Crystal record: Ta2Nb2VC5 (R3m)

The starting structure is that of TaC (Fm-3m), with 2/5 of the Ta replaced by Nb and 1/5 of the Ta replaced by V in one ordered arrangement.

VASP relaxed the cell in r2SCAN, with PBE PAW potentials (C, V_sv, Nb_sv, Ta_pv), a 520 eV cutoff, Gaussian smearing of 0.1 eV. A copy was also relaxed with PBEsol (VASP) and the machine-learned potential MACE-MPA-0.

Computing times, on virtual CPUs of a shared AMD EPYC server
Method | k-points | One run
r2SCAN (VASP) | 12×12×12 | 3.5 min on 12 CPUs
PBEsol (VASP) | 12×12×12 | 5.5 min on 8 CPUs
rMS-RPBEl (VASP) | 12×12×12 | 6.5 min on 6 CPUs
LAK (VASP) | 12×12×12 | 8.5 min on 6 CPUs
MACE-MPA-0 | n/a | under 1 s on 1 CPU
One run is the wall time to compute the 10-atom cell from scratch, at fixed geometry with those k-points, plus any analysis of its bands, orbitals and charges, which differs between methods.

The formation energy's elemental references include diamond-cubic C. The density of states is a broadened average over interpolated bands, and can be 20% or more from the value at the Fermi level itself. The k-mesh alone can make changes of about 3% in the density of states, so its trend here is hardly resolved.

Formation energy (eV/atom): r2SCAN gives −0.667, PBEsol gives −0.609, MACE-MPA-0 gives −0.540
Volume per atom (Å³): r2SCAN gives 10.78, PBEsol gives 10.56, MACE-MPA-0 gives 10.90
Bulk modulus (GPa): MACE-MPA-0 gives 333
Density of states at E_F (states/eV per atom): r2SCAN gives 0.38, PBEsol gives 0.38

It has no band gap in r2SCAN, and the states at the Fermi level are mainly V d, Nb d and Ta d.

At 0 K, MACE-MPA-0 finds no imaginary vibration in a supercell of 40 atoms.

{"space_group": "R3m (No. 160, hexagonal axes)", "abc_angstrom": [3.132, 3.132, 38.058], "angles": [90, 90, 120], "sites": [["C", "3a", 0, 0, 0.7032], ["C", "3a", 0, 0, 0.0974], ["C", "3a", 0, 0, 0.4977], ["C", "3a", 0, 0, 0.9006], ["C", "3a", 0, 0, 0.3013], ["V", "3a", 0, 0, 0.3995], ["Nb", "3a", 0, 0, 0.0032], ["Nb", "3a", 0, 0, 0.1995], ["Ta", "3a", 0, 0, 0.7972], ["Ta", "3a", 0, 0, 0.6004]]}